Relaxed structures: Nb2Mo3

Films of Nb2Mo3 with (100) faces were cut to different thicknesses. Each has the bulk's composition, and bare surfaces. Indices refer to the conventional cell of the ordered crystal (C2/m). On the cubic axes of the simpler crystal in which Nb and Mo aren't told apart, (100) is of the type {211}. The in-plane lattice was held at the bulk's, and all atoms relaxed.

Nb2Mo3 (C2/m), relaxed in r2SCAN:
{"group": "C2/m", "cell": {"a": 13.194, "b": 4.516, "c": 2.789, "beta": 98.18}, "sites": [["Mo", "2a", 0, 0, 0], ["Mo", "4i", 0.2011, 0, 0.8073], ["Nb", "4i", 0.1013, 0.5, 0.3955]]}

Nb2Mo3 (C2/m), relaxed in PBEsol:
{"group": "C2/m", "cell": {"a": 13.085, "b": 4.486, "c": 2.768, "beta": 98.1}, "sites": [["Mo", "2a", 0, 0, 0], ["Mo", "4i", 0.2009, 0, 0.8057], ["Nb", "4i", 0.1013, 0.5, 0.3965]]}

The (100) surface of Nb2Mo3 (C2/m), 6.5 Å film, relaxed in r2SCAN:
5
Lattice="2.7891 0 0 0 4.5163 0 0 0 18.2061" pbc="T T F"
Mo 0.05 2.258 6.674
Nb 1.868 0 7.748
Mo 0.929 2.258 9.103
Nb 2.78 0 10.458
Mo 1.809 2.258 11.532

The (100) surface of Nb2Mo3 (C2/m), 6.5 Å film, relaxed in PBEsol:
5
Lattice="2.7678 0 0 0 4.4863 0 0 0 18.2061" pbc="T T F"
Mo 0.047 2.243 6.695
Nb 1.855 0 7.757
Mo 0.922 2.243 9.103
Nb 2.757 0 10.449
Mo 1.798 2.243 11.511

The (100) surface of Nb2Mo3 (C2/m), 13.0 Å film, relaxed in r2SCAN:
10
Lattice="2.7891 0 0 0 4.5163 0 0 0 24.6834" pbc="T T F"
Mo 0.094 2.258 6.675
Nb 1.9 0 7.713
Mo 0.92 2.258 9.065
Nb 0.026 0 10.398
Mo 1.841 2.258 11.713
Mo 0.947 0 12.971
Nb 2.763 2.258 14.286
Mo 1.868 0 15.618
Nb 0.888 2.258 16.97
Mo 2.694 0 18.008

The (100) surface of Nb2Mo3 (C2/m), 13.0 Å film, relaxed in PBEsol:
10
Lattice="2.7678 0 0 0 4.4863 0 0 0 24.6834" pbc="T T F"
Mo 0.086 2.243 6.718
Nb 1.885 0 7.748
Mo 0.915 2.243 9.096
Nb 0.024 0 10.412
Mo 1.831 2.243 11.716
Mo 0.936 0 12.968
Nb 2.743 2.243 14.272
Mo 1.852 0 15.587
Nb 0.882 2.243 16.935
Mo 2.681 0 17.965

The (100) surface of Nb2Mo3 (C2/m), 19.4 Å film, relaxed in r2SCAN:
15
Lattice="2.7891 0 0 0 4.5163 0 0 0 31.1607" pbc="T T F"
Mo 0.063 2.258 6.645
Nb 1.871 0 7.685
Mo 0.889 2.258 9.034
Nb 0.003 0 10.36
Mo 1.834 2.258 11.686
Mo 0.947 0 12.949
Nb 2.772 2.258 14.253
Mo 1.859 0 15.58
Nb 0.946 2.258 16.908
Mo 2.771 0 18.211
Mo 1.884 2.258 19.475
Nb 0.926 0 20.8
Mo 0.04 2.258 22.127
Nb 1.847 0 23.475
Mo 0.866 2.258 24.516

The (100) surface of Nb2Mo3 (C2/m), 19.4 Å film, relaxed in PBEsol:
15
Lattice="2.7678 0 0 0 4.4863 0 0 0 31.1607" pbc="T T F"
Mo 0.056 2.243 6.713
Nb 1.857 0 7.745
Mo 0.886 2.243 9.09
Nb 0.003 0 10.402
Mo 1.825 2.243 11.713
Mo 0.937 0 12.972
Nb 2.754 2.243 14.264
Mo 1.845 0 15.58
Nb 0.935 2.243 16.897
Mo 2.752 0 18.188
Mo 1.864 2.243 19.447
Nb 0.918 0 20.759
Mo 0.036 2.243 22.071
Nb 1.832 0 23.415
Mo 0.866 2.243 24.448
